Trigonal Ba5NiSn3O12 from first principles

The starting structure is that of Sr5ZnPb3O12 (P31m), with Zn replaced by Ni, Sr replaced by Ba, and Pb replaced by Sn.

Method
VASP relaxed the atoms and the lattice in PBE+U, with PBE PAW potentials (O, Ni_pv, Sn_d, Ba_sv_GW), a 520 eV cutoff, Gaussian smearing of 0.05 eV, U = 6.2 eV on Ni d and 3×3×6 k-points along the computed cell's own vectors. r2SCAN was run once at that geometry, with no U, from the same starting spins. The spins are collinear and spin–orbit coupling is left out, so no moment has an orbital part. An atom's moment is the part within a sphere round it, so the atoms' moments needn't add up to the cell's. In a test, such moments on V to Ni lay typically 0.2 to 0.4 μB from measured ordered moments.

Computing times, on virtual CPUs of a shared Intel Xeon server
Method | k-points | Work | Runs | Total CPU time
PBE+U (VASP) | 3×3×6 | 1 cell of 21 atoms, relaxed | 2 | 99 min
r2SCAN (VASP) | 3×3×6 | 1 cell of 21 atoms, fixed geometry | 1 | 1.7 h
A total includes any relaxation, mostly from another method's geometry, and further runs for band edges, spin states, other properties or references, whose cells and meshes can differ.

The atoms moved far, or the cell changed much in shape, as it relaxed. So its bonds may not be those of the starting structure. The PBE+U formation energy is against the pure elements, each relaxed by the same method but with no U on Ni. It includes the fitted corrections of Wang et al. (2021) that the Materials Project uses: −0.687 eV for each O and −2.541 eV for each Ni. In a test on known compounds, such values lay typically 0.05 eV per atom from measured enthalpies, and over 0.18 in one case of ten. It doesn't show whether the crystal is stable against other compounds.

Structure
The crystal is trigonal (P31m). Its 21-atom cell in JSON:
{"lattice_angstrom": [[10.5986, 0.0, 0.0], [-5.2993, 9.1786, 0.0], [0.0, 0.0, 3.6504]], "species": ["O", "O", "O", "O", "O", "O", "O", "O", "O", "O", "O", "O", "Ni", "Sn", "Sn", "Sn", "Ba", "Ba", "Ba", "Ba", "Ba"], "fractional": [[0.0, 0.8301, 0.6668], [0.1699, 0.1699, 0.6668], [0.8301, 0.0, 0.6668], [0.5603, 0.7803, 0.9833], [0.2197, 0.7801, 0.9833], [0.2199, 0.4397, 0.9833], [0.4397, 0.2199, 0.9833], [0.7803, 0.5603, 0.9833], [0.7801, 0.2197, 0.9833], [0.0, 0.5478, 0.4555], [0.4522, 0.4522, 0.4555], [0.5478, 0.0, 0.4555], [0.0, 0.0, 0.8025], [0.0, 0.6549, 0.9392], [0.3451, 0.3451, 0.9392], [0.6549, 0.0, 0.9392], [0.3333, 0.6667, 0.4738], [0.6667, 0.3333, 0.4738], [0.0, 0.2903, 0.4634], [0.7097, 0.7097, 0.4634], [0.2903, 0.0, 0.4634]]}

Spin moments in μB, in the same order of atoms:
PBE+U: 0.06 0.06 0.06 0.00 0.00 0.00 0.00 0.00 0.00 0.00 0.00 0.00 1.70 0.01 0.01 0.01 0.00 0.00 0.00 0.00 0.00
r2SCAN: 0.10 0.10 0.10 0.00 0.00 0.00 0.00 0.00 0.00 0.00 0.00 0.00 1.54 0.01 0.01 0.01 0.00 0.00 0.00 0.00 0.00

Results
Property | Method and value
Net spin moment of the 21-atom cell | PBE+U gives 2.00 μB, r2SCAN gives 2.00 μB
Formation energy | PBE+U gives −2.474 eV/atom
Volume | PBE+U gives 16.91 Å³ per atom

In PBE+U the state given has parallel spins, and a gap at the computed k-points. Its spins started with sizes of 3 μB on Ni. The crystal was relaxed from a start with parallel spins. No other order was tried, so the true one is left open. The relaxation kept the symmetry of the atoms and their starting spins. Any distortions of under 0.02 Å were then averaged out.